Relaxed structures: ThGeTe

Films of ThGeTe with (100) faces were cut to different thicknesses. Each has the bulk's composition, and bare surfaces. Indices refer to the conventional cell of the ordered crystal (I4/mmm). The in-plane lattice was held at the bulk's, and all atoms relaxed.

The (100) surface of ThGeTe (I4/mmm), 4.2 Å film, relaxed in r2SCAN:
12
Lattice="18.4266 0 0 0 4.2269 0 0 0 15.0855" pbc="T T F"
Ge 0 0 5.627
Te 4.265 2.113 5.767
Te 14.162 2.113 5.767
Th 2.459 0 7.2
Th 15.967 0 7.2
Ge 0 2.113 7.349
Ge 9.213 0 7.736
Th 6.754 2.113 7.885
Th 11.673 2.113 7.885
Te 4.949 0 9.318
Te 13.478 0 9.318
Ge 9.213 2.113 9.458

The (100) surface of ThGeTe (I4/mmm), 4.2 Å film, relaxed in PBEsol:
12
Lattice="18.107 0 0 0 4.171 0 0 0 15.0855" pbc="T T F"
Ge 0 0 5.675
Te 4.108 2.085 5.817
Te 13.999 2.085 5.817
Th 2.393 0 7.343
Th 15.714 0 7.343
Ge 0 2.085 7.411
Ge 9.053 0 7.674
Th 6.661 2.085 7.743
Th 11.446 2.085 7.743
Te 4.945 0 9.268
Te 13.162 0 9.268
Ge 9.053 2.085 9.41

The (100) surface of ThGeTe (I4/mmm), 6.3 Å film, relaxed in r2SCAN:
18
Lattice="18.4266 0 0 0 4.2269 0 0 0 17.1709" pbc="T T F"
Ge 9.213 0 6.159
Te 3.842 2.113 6.354
Te 14.585 2.113 6.354
Th 7.08 2.113 6.547
Th 11.346 2.113 6.547
Ge 0 0 7.107
Th 2.808 0 8.585
Te 6.031 0 8.585
Te 12.395 0 8.585
Th 15.619 0 8.585
Ge 0 2.113 8.585
Ge 9.213 2.113 8.585
Ge 0 0 10.064
Th 7.08 2.113 10.624
Th 11.346 2.113 10.624
Te 3.842 2.113 10.817
Te 14.585 2.113 10.817
Ge 9.213 0 11.012

The (100) surface of ThGeTe (I4/mmm), 6.3 Å film, relaxed in PBEsol:
18
Lattice="18.107 0 0 0 4.171 0 0 0 17.1709" pbc="T T F"
Ge 9.053 0 6.415
Te 3.728 2.085 6.378
Te 14.379 2.085 6.378
Th 6.884 2.085 6.578
Th 11.223 2.085 6.578
Ge 0 0 7.078
Th 2.708 0 8.585
Te 5.863 0 8.585
Te 12.244 0 8.585
Th 15.399 0 8.585
Ge 0 2.085 8.585
Ge 9.053 2.085 8.585
Ge 0 0 10.093
Th 6.884 2.085 10.593
Th 11.223 2.085 10.593
Ge 9.053 0 10.756
Te 3.728 2.085 10.793
Te 14.379 2.085 10.793

The (100) surface of ThGeTe (I4/mmm), 8.3 Å film, relaxed in r2SCAN:
24
Lattice="18.4266 0 0 0 4.2269 0 0 0 19.2564" pbc="T T F"
Te 4.183 2.113 6.017
Te 14.243 2.113 6.017
Ge 0 0 6.567
Ge 9.213 0 6.565
Th 7.219 2.113 7.145
Th 11.207 2.113 7.145
Th 2.717 0 7.887
Th 15.71 0 7.887
Ge 0 2.113 8.075
Te 5.917 0 9.025
Te 12.509 0 9.025
Ge 9.213 2.113 9.6
Ge 0 0 9.657
Te 3.296 2.113 10.231
Te 15.13 2.113 10.231
Ge 9.213 0 11.181
Th 6.497 2.113 11.369
Th 11.93 2.113 11.369
Th 1.994 0 12.112
Th 16.432 0 12.112
Ge 0 2.113 12.692
Ge 9.213 2.113 12.689
Te 5.03 0 13.239
Te 13.397 0 13.239

The (100) surface of ThGeTe (I4/mmm), 8.3 Å film, relaxed in PBEsol:
24
Lattice="18.107 0 0 0 4.171 0 0 0 19.2564" pbc="T T F"
Te 4.02 2.085 6.056
Te 14.087 2.085 6.056
Ge 0 0 6.509
Ge 9.053 0 6.879
Th 6.991 2.085 7.139
Th 11.116 2.085 7.139
Th 2.61 0 7.956
Th 15.497 0 7.956
Ge 0 2.085 8.098
Te 5.769 0 9.023
Te 12.338 0 9.023
Ge 9.053 2.085 9.409
Ge 0 0 9.847
Te 3.285 2.085 10.234
Te 14.822 2.085 10.234
Ge 9.053 0 11.158
Th 6.444 2.085 11.3
Th 11.663 2.085 11.3
Th 2.062 0 12.117
Th 16.045 0 12.117
Ge 0 2.085 12.377
Ge 9.053 2.085 12.748
Te 5.034 0 13.2
Te 13.073 0 13.2
